ZrTa2WN2 (P4mm)

ZrTa2WN2 was derived from ZrTa2MoN2 (P4mm; itself made from TaMoN by substitution) by replacing Mo by W.

Method
Structure relaxed by PBEsol in a DFT program. Relaxed separately: the machine-learned potential PET-OMAD-S and r2SCAN.

Computing times, on virtual CPUs of a shared Intel Xeon (Granite Rapids) server
Method | k-points | One run
PBEsol | 12×12×5 | 49 s on 1 CPU
r2SCAN | 12×12×5 | 42 s on 1 CPU
PET-OMAD-S | n/a | under 1 s on 1 CPU
One run is the wall time to compute the 6-atom cell from scratch, at fixed geometry with those k-points, plus any analysis of its bands, orbitals and charges, which differs between methods.

The density of states is a broadened average over interpolated bands, and can be 20% or more from the value at the Fermi level itself.

Structure
The crystal is tetragonal (P4mm). Its primitive cell in extended XYZ format, in Å:
6
Lattice="3.0862 0 0 0 3.0862 0 0 0 8.3006" pbc="T T T"
N 0 0 3.159
N 1.543 1.543 5.075
Zr 1.543 1.543 7.468
W 0 0 1.023
Ta 0 0 5.333
Ta 1.543 1.543 2.844

Properties
Property | PBEsol | PET-OMAD-S | r2SCAN
Formation energy (eV/atom) | −0.747 | −0.814 | −0.725
Volume per atom (Å³) | 13.18 | 13.22 | 13.43
Bulk modulus (GPa) | 254 | 236 | n/a
Density of states at E_F (states/eV per atom) | 0.56 | n/a | 0.50
Shear modulus (GPa) | 107 | 86 | n/a
Highest phonon at Γ (cm⁻¹) | 593 | 620 | n/a

It has no band gap in PBEsol, and the states at the Fermi level are mainly Ta d, W d and Zr d.

Stability
At 0 K, PBEsol finds no imaginary vibration at the zone centre.